Relaxed structures: WVO4

Films of WVO4 with (010) faces were cut to different thicknesses. Each has the bulk's composition, and bare surfaces. Indices refer to the conventional cell of the ordered crystal (Cmmm). On the tetragonal axes of the simpler crystal in which V and W aren't told apart, (010) is of the type {110}. The in-plane lattice was held at the bulk's, and all atoms relaxed.

The (010) surface of WVO4 (Cmmm), 3.4 Å film, spin-polarized, relaxed in PBE (VASP):
6
Lattice="2.8623 0 0 0 6.6438 0 0 0 15.8667" pbc="T T F"
O 0 0 6.634
W 1.431 0 7.933
O 1.431 1.996 7.933
V 0 3.322 7.933
O 1.431 4.648 7.933
O 0 0 9.233

The (010) surface of WVO4 (Cmmm), 6.9 Å film, spin-polarized, relaxed in PBE (VASP):
12
Lattice="2.8623 0 0 0 6.6438 0 0 0 19.2939" pbc="T T F"
O 0 0 6.414
W 1.431 0 7.737
O 1.431 1.988 7.882
O 1.431 4.655 7.882
V 0 3.322 8.213
O 0 0 9.203
O 0 3.322 10.091
V 0 0 11.081
O 1.431 1.333 11.412
O 1.431 5.31 11.412
W 1.431 3.322 11.557
O 0 3.322 12.88

The (010) surface of WVO4 (Cmmm), 10.3 Å film, spin-polarized, relaxed in PBE (VASP):
18
Lattice="2.8623 0 0 0 6.6438 0 0 0 22.7212" pbc="T T F"
O 0 0 6.53
W 1.431 0 7.847
O 1.431 1.983 7.827
O 1.431 4.661 7.827
V 0 3.322 8.051
O 0 0 9.282
O 0 3.322 9.922
V 0 0 11.361
O 1.431 1.381 11.361
W 1.431 3.322 11.361
O 1.431 5.263 11.361
O 0 3.322 12.799
O 0 0 13.439
V 0 3.322 14.671
W 1.431 0 14.874
O 1.431 1.983 14.895
O 1.431 4.661 14.895
O 0 0 16.191

The (010) surface of WVO4 (Cmmm), 13.7 Å film, spin-polarized, relaxed in PBE (VASP):
24
Lattice="2.8623 0 0 0 6.6438 0 0 0 26.1484" pbc="T T F"
O 0 0 6.478
W 1.431 0 7.796
O 1.431 1.99 7.841
O 1.431 4.654 7.841
V 0 3.322 8.124
O 0 0 9.234
O 0 3.322 9.979
V 0 0 11.26
O 1.431 1.384 11.322
O 1.431 5.26 11.322
W 1.431 3.322 11.444
O 0 3.322 12.867
O 0 0 13.281
W 1.431 0 14.705
O 1.431 1.938 14.826
O 1.431 4.706 14.826
V 0 3.322 14.889
O 0 0 16.169
O 0 3.322 16.915
V 0 0 18.025
O 1.431 1.332 18.307
O 1.431 5.312 18.307
W 1.431 3.322 18.352
O 0 3.322 19.67
